Relaxed structures: VO2

Shear strain was applied to VO2 between [010] and [001]. The strain is the decrease of the right angle between them, in hundredths of a radian. Only the atoms relaxed in the strained cells.

VO2 (C2/m), +1.8% shear strain between [010] and [001], spin-polarized, relaxed in PBEsol (Quantum ESPRESSO):
{"group": "P-1", "cell": {"a": 3.702, "b": 6.207, "c": 6.317, "alpha": 105.9, "beta": 91.03, "gamma": 107.05}, "sites": [["O", "2i", 0.1354, 0.2665, 0.7002], ["O", "2i", 0.2332, 0.4685, 0.345], ["O", "2i", 0.3585, 0.7205, 0.9943], ["O", "2i", 0.4446, 0.8824, 0.6351], ["V", "2i", 0.3024, 0.6016, 0.7149], ["V", "2i", 0.3965, 0.7993, 0.2961]]}

VO2 (C2/m), +3.6% shear strain between [010] and [001], spin-polarized, relaxed in PBEsol (Quantum ESPRESSO):
{"group": "P-1", "cell": {"a": 3.702, "b": 6.198, "c": 6.318, "alpha": 105.61, "beta": 92.06, "gamma": 106.77}, "sites": [["O", "2i", 0.1377, 0.2667, 0.7], ["O", "2i", 0.2321, 0.4687, 0.3451], ["O", "2i", 0.3564, 0.7206, 0.9943], ["O", "2i", 0.4481, 0.8826, 0.6353], ["V", "2i", 0.3041, 0.6019, 0.7149], ["V", "2i", 0.3932, 0.7991, 0.296]]}

VO2 (C2/m), +5.4% shear strain between [010] and [001], spin-polarized, relaxed in PBEsol (Quantum ESPRESSO):
{"group": "P-1", "cell": {"a": 3.703, "b": 6.189, "c": 6.319, "alpha": 105.32, "beta": 93.09, "gamma": 106.5}, "sites": [["O", "2i", 0.1401, 0.2669, 0.6998], ["O", "2i", 0.2312, 0.4692, 0.3454], ["O", "2i", 0.3539, 0.7208, 0.9943], ["O", "2i", 0.4512, 0.8829, 0.6358], ["V", "2i", 0.3057, 0.6019, 0.7149], ["V", "2i", 0.3897, 0.799, 0.2956]]}
